Relaxed structures: Na2Te

One point defect at a time was put into Na2Te: Na-on-Te antisite; Na interstitial; Li interstitial. The perfect cell has 24 atoms. Its lattice was held, and the atoms relaxed.

A neutral Na-on-Te antisite in Na2Te (Fm-3m), 24-atom cell, spin-polarized, relaxed in PBEsol (GPAW):
{"group": "Fm-3m", "cell": {"a": 14.487}, "sites": [["Na", "4a", 0, 0, 0], ["Na", "32f", 0.1236, 0.1236, 0.3764], ["Na", "32f", 0.1313, 0.1313, 0.1313], ["Te", "4b", 0, 0, 0.5], ["Te", "24d", 0, 0.25, 0.25]]}

A neutral Na interstitial in Na2Te (Fm-3m), 24-atom cell, spin-polarized, relaxed in PBEsol (GPAW):
{"group": "Fm-3m", "cell": {"a": 14.487}, "sites": [["Na", "4a", 0, 0, 0], ["Na", "32f", 0.1227, 0.1227, 0.3773], ["Na", "32f", 0.1302, 0.1302, 0.1302], ["Te", "8c", 0.25, 0.25, 0.25], ["Te", "24e", 0, 0, 0.2434]]}

A neutral Li interstitial in Na2Te (Fm-3m), 24-atom cell, spin-polarized, relaxed in PBEsol (GPAW):
{"group": "R3m", "cell": {"a": 10.244, "c": 25.093}, "sites": [["Li", "3a", 0, 0, 0.1149], ["Na", "3a", 0, 0, 0.2413], ["Na", "3a", 0, 0, 0.3736], ["Na", "3a", 0, 0, 0.6217], ["Na", "3a", 0, 0, 0.8667], ["Na", "9b", 0.0054, 0.5027, 0.3711], ["Na", "9b", 0.0153, 0.5077, 0.6215], ["Na", "9b", 0.1698, 0.3397, 0.4517], ["Na", "9b", 0.174, 0.348, 0.2007], ["Te", "3a", 0, 0, 0.0005], ["Te", "3a", 0, 0, 0.4938], ["Te", "9b", 0.0083, 0.5042, 0.9919], ["Te", "9b", 0.1757, 0.3515, 0.8291]]}
